Relaxed structures: AlP

Films of AlP with (11-20) faces were cut to different thicknesses. Each has the bulk's composition, and bare surfaces. The in-plane lattice was held at the bulk's, and all atoms relaxed.

The (11-20) surface of AlP (P63mc), 7.7 Å film, relaxed in PBEsol (GPAW):
16
Lattice="6.3458 0 0 0 6.695 0 0 0 18.7954" pbc="T T F"
P 5.527 1.215 6.316
P 2.354 5.48 6.316
Al 3.369 0.743 6.989
Al 0.196 5.952 6.989
Al 6.241 2.199 8.331
Al 3.068 4.496 8.331
P 2.301 2.234 8.455
P 5.474 4.461 8.455
P 5.474 1.114 10.341
P 2.301 5.581 10.341
Al 3.068 1.148 10.465
Al 6.241 5.547 10.465
Al 0.196 2.604 11.806
Al 3.369 4.091 11.806
P 2.354 2.132 12.479
P 5.527 4.563 12.479
